Relaxed structures: NiAuIn

A uniaxial stress strained NiAuIn along [010]. Positive strain is tensile. Indices refer to the conventional cell of the ordered crystal (Imma). The atoms and the rest of the lattice relaxed, so that the only stress is the imposed one.

NiAuIn (Imma), relaxed in BLYP (VASP):
{"group": "Imma", "cell": {"a": 5.704, "b": 6.898, "c": 6.215}, "sites": [["Au", "4a", 0, 0, 0], ["In", "4b", 0, 0, 0.5], ["Ni", "4d", 0.25, 0.25, 0.75]]}

NiAuIn (Imma), relaxed in OFR2 (VASP):
{"group": "Imma", "cell": {"a": 5.513, "b": 6.6, "c": 5.944}, "sites": [["Au", "4a", 0, 0, 0], ["In", "4b", 0, 0, 0.5], ["Ni", "4d", 0.25, 0.25, 0.75]]}

NiAuIn (Imma), relaxed in HSE06 (our DFT code):
{"group": "Imma", "cell": {"a": 5.555, "b": 6.659, "c": 5.971}, "sites": [["Au", "4a", 0, 0, 0], ["In", "4b", 0, 0, 0.5], ["Ni", "4d", 0.25, 0.25, 0.75]]}

NiAuIn (Imma), relaxed in HISS+SOC (our DFT code):
{"group": "Imma", "cell": {"a": 5.57, "b": 6.635, "c": 5.856}, "sites": [["Au", "4a", 0, 0, 0], ["In", "4b", 0, 0, 0.5], ["Ni", "4d", 0.25, 0.25, 0.75]]}

NiAuIn (Imma), +1% uniaxial strain along [010], relaxed in r2SCAN (our DFT code):
{"group": "Imma", "cell": {"a": 5.524, "b": 6.706, "c": 5.946}, "sites": [["Au", "4a", 0, 0, 0], ["In", "4b", 0, 0, 0.5], ["Ni", "4d", 0.25, 0.25, 0.75]]}

NiAuIn (Imma), +1% uniaxial strain along [010], relaxed in PBEsol (our DFT code):
{"group": "Imma", "cell": {"a": 5.505, "b": 6.642, "c": 5.914}, "sites": [["Au", "4a", 0, 0, 0], ["In", "4b", 0, 0, 0.5], ["Ni", "4d", 0.25, 0.25, 0.75]]}

NiAuIn (Imma), +1% uniaxial strain along [010], relaxed in BLYP (VASP):
{"group": "Imma", "cell": {"a": 5.696, "b": 6.967, "c": 6.181}, "sites": [["Au", "4a", 0, 0, 0], ["In", "4b", 0, 0, 0.5], ["Ni", "4d", 0.25, 0.25, 0.75]]}

NiAuIn (Imma), +1% uniaxial strain along [010], relaxed in OFR2 (VASP):
{"group": "Imma", "cell": {"a": 5.506, "b": 6.666, "c": 5.91}, "sites": [["Au", "4a", 0, 0, 0], ["In", "4b", 0, 0, 0.5], ["Ni", "4d", 0.25, 0.25, 0.75]]}

NiAuIn (Imma), +1% uniaxial strain along [010], relaxed in HSE06 (our DFT code):
{"group": "Imma", "cell": {"a": 5.549, "b": 6.725, "c": 5.936}, "sites": [["Au", "4a", 0, 0, 0], ["In", "4b", 0, 0, 0.5], ["Ni", "4d", 0.25, 0.25, 0.75]]}

NiAuIn (Imma), +1% uniaxial strain along [010], relaxed in HISS+SOC (our DFT code):
{"group": "Imma", "cell": {"a": 5.561, "b": 6.701, "c": 5.825}, "sites": [["Au", "4a", 0, 0, 0], ["In", "4b", 0, 0, 0.5], ["Ni", "4d", 0.25, 0.25, 0.75]]}

NiAuIn (Imma), +2% uniaxial strain along [010], relaxed in r2SCAN (our DFT code):
{"group": "Imma", "cell": {"a": 5.517, "b": 6.773, "c": 5.915}, "sites": [["Au", "4a", 0, 0, 0], ["In", "4b", 0, 0, 0.5], ["Ni", "4d", 0.25, 0.25, 0.75]]}

NiAuIn (Imma), +2% uniaxial strain along [010], relaxed in PBEsol (our DFT code):
{"group": "Imma", "cell": {"a": 5.498, "b": 6.708, "c": 5.882}, "sites": [["Au", "4a", 0, 0, 0], ["In", "4b", 0, 0, 0.5], ["Ni", "4d", 0.25, 0.25, 0.75]]}

NiAuIn (Imma), +2% uniaxial strain along [010], relaxed in BLYP (VASP):
{"group": "Imma", "cell": {"a": 5.689, "b": 7.036, "c": 6.15}, "sites": [["Au", "4a", 0, 0, 0], ["In", "4b", 0, 0, 0.5], ["Ni", "4d", 0.25, 0.25, 0.75]]}

NiAuIn (Imma), +2% uniaxial strain along [010], relaxed in OFR2 (VASP):
{"group": "Imma", "cell": {"a": 5.498, "b": 6.732, "c": 5.878}, "sites": [["Au", "4a", 0, 0, 0], ["In", "4b", 0, 0, 0.5], ["Ni", "4d", 0.25, 0.25, 0.75]]}

NiAuIn (Imma), +2% uniaxial strain along [010], relaxed in HSE06 (our DFT code):
{"group": "Imma", "cell": {"a": 5.543, "b": 6.792, "c": 5.903}, "sites": [["Au", "4a", 0, 0, 0], ["In", "4b", 0, 0, 0.5], ["Ni", "4d", 0.25, 0.25, 0.75]]}

NiAuIn (Imma), +2% uniaxial strain along [010], relaxed in HISS+SOC (our DFT code):
{"group": "Imma", "cell": {"a": 5.551, "b": 6.768, "c": 5.798}, "sites": [["Au", "4a", 0, 0, 0], ["In", "4b", 0, 0, 0.5], ["Ni", "4d", 0.25, 0.25, 0.75]]}

NiAuIn (Imma), +3% uniaxial strain along [010], relaxed in r2SCAN (our DFT code):
{"group": "Imma", "cell": {"a": 5.509, "b": 6.839, "c": 5.885}, "sites": [["Au", "4a", 0, 0, 0], ["In", "4b", 0, 0, 0.5], ["Ni", "4d", 0.25, 0.25, 0.75]]}

NiAuIn (Imma), +3% uniaxial strain along [010], relaxed in PBEsol (our DFT code):
{"group": "Imma", "cell": {"a": 5.49, "b": 6.773, "c": 5.851}, "sites": [["Au", "4a", 0, 0, 0], ["In", "4b", 0, 0, 0.5], ["Ni", "4d", 0.25, 0.25, 0.75]]}

NiAuIn (Imma), +3% uniaxial strain along [010], relaxed in BLYP (VASP):
{"group": "Imma", "cell": {"a": 5.682, "b": 7.105, "c": 6.12}, "sites": [["Au", "4a", 0, 0, 0], ["In", "4b", 0, 0, 0.5], ["Ni", "4d", 0.25, 0.25, 0.75]]}

NiAuIn (Imma), +3% uniaxial strain along [010], relaxed in OFR2 (VASP):
{"group": "Imma", "cell": {"a": 5.49, "b": 6.798, "c": 5.848}, "sites": [["Au", "4a", 0, 0, 0], ["In", "4b", 0, 0, 0.5], ["Ni", "4d", 0.25, 0.25, 0.75]]}

NiAuIn (Imma), +3% uniaxial strain along [010], relaxed in HSE06 (our DFT code):
{"group": "Imma", "cell": {"a": 5.539, "b": 6.858, "c": 5.871}, "sites": [["Au", "4a", 0, 0, 0], ["In", "4b", 0, 0, 0.5], ["Ni", "4d", 0.25, 0.25, 0.75]]}

NiAuIn (Imma), +3% uniaxial strain along [010], relaxed in HISS+SOC (our DFT code):
{"group": "Imma", "cell": {"a": 5.542, "b": 6.834, "c": 5.772}, "sites": [["Au", "4a", 0, 0, 0], ["In", "4b", 0, 0, 0.5], ["Ni", "4d", 0.25, 0.25, 0.75]]}

NiAuIn (Imma), +3% uniaxial strain along [010], other dimensions held, relaxed in r2SCAN (our DFT code):
{"group": "Imma", "cell": {"a": 5.531, "b": 6.839, "c": 5.98}, "sites": [["Au", "4a", 0, 0, 0], ["In", "4b", 0, 0, 0.5], ["Ni", "4d", 0.25, 0.25, 0.75]]}

NiAuIn (Imma), +3% uniaxial strain along [010], other dimensions held, relaxed in PBEsol (our DFT code):
{"group": "Imma", "cell": {"a": 5.513, "b": 6.773, "c": 5.947}, "sites": [["Au", "4a", 0, 0, 0], ["In", "4b", 0, 0, 0.5], ["Ni", "4d", 0.25, 0.25, 0.75]]}

NiAuIn (Imma), +3% uniaxial strain along [010], other dimensions held, relaxed in BLYP (VASP):
{"group": "Imma", "cell": {"a": 5.704, "b": 7.105, "c": 6.215}, "sites": [["Au", "4a", 0, 0, 0], ["In", "4b", 0, 0, 0.5], ["Ni", "4d", 0.25, 0.25, 0.75]]}

NiAuIn (Imma), +3% uniaxial strain along [010], other dimensions held, relaxed in OFR2 (VASP):
{"group": "Imma", "cell": {"a": 5.513, "b": 6.798, "c": 5.944}, "sites": [["Au", "4a", 0, 0, 0], ["In", "4b", 0, 0, 0.5], ["Ni", "4d", 0.25, 0.25, 0.75]]}

NiAuIn (Imma), +3% uniaxial strain along [010], other dimensions held, relaxed in HSE06 (our DFT code):
{"group": "Imma", "cell": {"a": 5.555, "b": 6.858, "c": 5.971}, "sites": [["Au", "4a", 0, 0, 0], ["In", "4b", 0, 0, 0.5], ["Ni", "4d", 0.25, 0.25, 0.75]]}

NiAuIn (Imma), +3% uniaxial strain along [010], other dimensions held, relaxed in HISS+SOC (our DFT code):
{"group": "Imma", "cell": {"a": 5.57, "b": 6.834, "c": 5.856}, "sites": [["Au", "4a", 0, 0, 0], ["In", "4b", 0, 0, 0.5], ["Ni", "4d", 0.25, 0.25, 0.75]]}
